InGa2N2Bi (P3m1)

This crystal was modelled from InGa2Sb2Bi (P3m1; itself made from GaSb by substitution) by replacing Sb by N.

VASP relaxed the cell in PBEsol, with PBE PAW potentials (N, Ga_d, In_d, Bi_d), a 520 eV cutoff, Gaussian smearing of 0.1 eV. A copy was also relaxed with the machine-learned potential PET-OMAD-S.

Computing times, on virtual CPUs of a shared server
Method | k-points | One run
PBEsol (VASP) | 11×11×4 | 2.8 min on 1 CPU
LAK (VASP) | 11×11×4 | 5.8 min on 2 CPUs
PET-OMAD-S | n/a | under 1 s on 1 CPU
One run is the wall time to compute the 6-atom cell from scratch, at fixed geometry with those k-points, plus any analysis of its bands, orbitals and charges, which differs between methods.

An atom moved by 1.3 Å as the cell relaxed, so its bonds may not be those that it was built with. The cell's proportions changed by 41% as it relaxed. The density of states is a broadened average over interpolated bands, and can be 20% or more from the value at the Fermi level itself.

Method | Formation energy (eV/atom) | Volume per atom (Å³) | Density of states at E_F (states/eV per atom)
PBEsol | −0.057 | 18.17 | 0.21
PET-OMAD-S | −0.062 | 18.00 | n/a

It has no band gap in PBEsol.

At 0 K, PET-OMAD-S finds almost no stiffness against one strain.

The crystal is trigonal, P3m1 (No. 156), with a = 3.315 Å, c = 11.460 Å. Its sites are Ga 1a (0, 0, 0.1273), 1b (1/3, 2/3, 0.3526); In 1c (2/3, 1/3, 0.5976); N 1b (1/3, 2/3, 0.5187), 1a (0, 0, 0.2989); Bi 1c (2/3, 1/3, 0.8548).